Computed properties of TiTaNb5Ru7 (Amm2)

The starting structure is that of NbRu (Pm-3m), with 1/7 of the Nb replaced by Ta and 1/7 of the Nb replaced by Ti in one ordered arrangement.

We optimised the atoms and lattice with plane-wave PBE, keeping the symmetry. We then ran r2SCAN on the result. For comparison we relaxed it with the machine-learned potential PET-MAD-S 1.6.

Computing times, on virtual CPUs of a shared Intel Xeon (Granite Rapids) server
Method | k-points | One run
PBE | 10×7×7 | 3.7 min on 4 CPUs
r2SCAN | 10×7×7 | 2.8 min on 4 CPUs
PET-MAD-S 1.6 | n/a | under 1 s on 1 CPU
One run is the wall time to compute the 14-atom cell from scratch, at fixed geometry with those k-points, plus any analysis of its bands, orbitals and charges, which differs between methods.

A machine-learned potential finds that this structure, once disturbed, distorts and gains at least 18 meV per atom. The density of states is a broadened average over interpolated bands, and can be 20% or more from the value at the Fermi level itself.

Method | Formation energy (eV/atom) | Volume per atom (Å³) | Density of states within 0.4 eV of E_F (states/eV per atom) | Highest phonon at Γ (cm⁻¹)
PBE | −0.305 | 15.84 | 0.85 | 264
PET-MAD-S 1.6 | −0.355 | 15.71 | n/a | 249
r2SCAN | n/a | n/a | 0.78 | n/a

It has no band gap in PBE, and the states at the Fermi level are mainly Nb d and Ru d.

At 0 K, PBE finds it unstable, with imaginary vibration at the zone centre (down to 99i cm⁻¹).

The crystal is orthorhombic, Amm2 (No. 38), with a = 3.079 Å, b = 4.457 Å, c = 32.325 Å. Its sites are Ti 2a (0, 0, 0.1428); Nb 2a (0, 0, 0.9977), 2a (0, 0, 0.4327), 2a (0, 0, 0.8567), 2a (0, 0, 0.2811), 2a (0, 0, 0.7155); Ru 2b (1/2, 0, 0.9223), 2b (1/2, 0, 0.3565), 2b (1/2, 0, 0.7907), 2b (1/2, 0, 0.2063), 2b (1/2, 0, 0.6418), 2b (1/2, 0, 0.0740), 2b (1/2, 0, 0.5082); Ta 2a (0, 0, 0.5738).